Relaxed structures: TaNbC2

The amount of Mo in TaNbC2 was varied, by putting it in place of one Nb atom in cells of 32 and 16 atoms. In each cell the atoms and the lattice relaxed.

TaNbC2 (C2/m), relaxed in r2SCAN:
{"group": "C2/m", "cell": {"a": 10.486, "b": 3.161, "c": 5.482, "beta": 100.05}, "sites": [["C", "2a", 0, 0, 0], ["C", "2d", 0, 0.5, 0.5], ["C", "4i", 0.249, 0, 0.7548], ["Nb", "4i", 0.1269, 0, 0.377], ["Ta", "4i", 0.1244, 0.5, 0.8741]]}

Mo substituting for Nb in TaNbC2 (C2/m), 12.5% Mo, relaxed in r2SCAN:
32
Lattice="5.2285 -4.7329 -0.0065 4.2717 1.5782 5.3963 -0.9568 -6.31 5.4015" pbc="T T T"
Ta 3.797 -3.148 0.664
C 2.39 -1.573 1.323
Nb 6.213 -4.706 2.017
Nb 0.957 -3.157 2.037
C 4.75 -6.321 2.702
C 4.751 -3.154 2.691
Nb 3.297 -4.767 3.349
Nb 3.302 -1.582 3.364
C 1.872 -6.296 4.089
C 7.116 -4.735 4.068
C 1.887 -3.161 4.071
Ta 5.685 -6.317 4.69
Ta 0.448 -4.708 4.724
Ta 5.693 -3.172 4.722
C 4.272 -7.894 5.384
C 4.273 -4.724 5.402
C 4.273 -1.576 5.399
C 4.271 1.574 5.395
Ta 2.87 -6.323 6.054
Ta 8.075 -4.738 6.092
Ta 2.826 -3.148 6.1
C 6.66 -6.315 6.689
C 1.434 -4.734 6.722
C 6.659 -3.153 6.718
Nb 5.301 -4.773 7.445
Nb 5.277 -7.857 7.481
C 3.791 -6.303 8.095
C 3.792 -3.152 8.098
Mo 7.494 -6.301 8.725
Nb 2.346 -4.714 8.76
C 6.155 -7.892 9.484
Ta 4.765 -6.306 10.106

Mo substituting for Nb in TaNbC2 (C2/m), 12.5% Mo, relaxed in PBEsol:
32
Lattice="5.1989 -4.7048 -0.0056 4.2484 1.5688 5.3591 -0.9512 -6.2733 5.3642" pbc="T T T"
Ta 3.779 -3.132 0.66
C 2.375 -1.566 1.318
Nb 6.166 -4.691 2.006
Nb 0.954 -3.139 2.022
C 4.721 -6.286 2.687
C 4.724 -3.135 2.672
Nb 3.286 -4.726 3.333
Nb 3.289 -1.569 3.341
C 1.87 -6.266 4.048
C 7.079 -4.706 4.036
C 1.878 -3.142 4.039
Ta 5.657 -6.278 4.671
Ta 0.453 -4.693 4.693
Ta 5.663 -3.147 4.689
C 4.248 -7.848 5.344
C 4.249 -4.697 5.365
C 4.249 -1.566 5.362
C 4.247 1.565 5.357
Ta 2.848 -6.282 6.019
Ta 8.03 -4.707 6.046
Ta 2.818 -3.131 6.048
C 6.621 -6.275 6.663
C 1.423 -4.708 6.683
C 6.621 -3.134 6.679
Nb 5.231 -7.822 7.413
Nb 5.249 -4.732 7.387
C 3.771 -6.267 8.039
C 3.768 -3.131 8.044
Mo 7.479 -6.262 8.673
Nb 2.337 -4.693 8.701
C 6.127 -7.84 9.404
Ta 4.728 -6.271 10.042

Mo substituting for Nb in TaNbC2 (C2/m), 25% Mo, relaxed in r2SCAN:
16
Lattice="-5.2146 1.5712 0.0035 0.0045 6.2997 -0.0127 0.9574 3.1614 -5.41" pbc="T T T"
C 0.958 6.316 -5.414
Ta -0.462 4.746 -4.718
Ta -0.458 7.887 -4.725
C -1.871 6.317 -4.115
C -1.872 9.461 -4.093
Nb -3.277 7.85 -3.359
Nb -3.223 4.764 -3.342
C -4.72 6.307 -2.707
C 0.476 7.873 -2.712
Mo -1.048 6.225 -2.094
Nb -0.96 3.202 -2.049
C -2.368 1.571 -1.327
C -2.393 4.713 -1.304
Ta -3.803 3.158 -0.692
Ta -3.786 6.296 -0.698
C 0.003 6.301 -0.021

Mo substituting for Nb in TaNbC2 (C2/m), 25% Mo, relaxed in PBEsol:
16
Lattice="-5.1835 1.563 0.002 0.0032 6.2626 -0.0081 0.9483 3.1387 -5.3672" pbc="T T T"
C 0.95 6.272 -5.369
Ta -0.46 4.708 -4.682
Ta -0.464 7.836 -4.692
C -1.866 6.273 -4.064
C -1.869 9.401 -4.051
Nb -3.227 4.725 -3.323
Nb -3.271 7.814 -3.338
C -4.704 6.27 -2.682
C 0.471 7.824 -2.686
Mo -1.014 6.22 -2.064
Nb -0.952 3.157 -2.028
C -2.352 1.561 -1.322
C -2.367 4.693 -1.309
Ta -3.776 3.133 -0.678
Ta -3.768 6.263 -0.687
C 0 6.264 -0.019
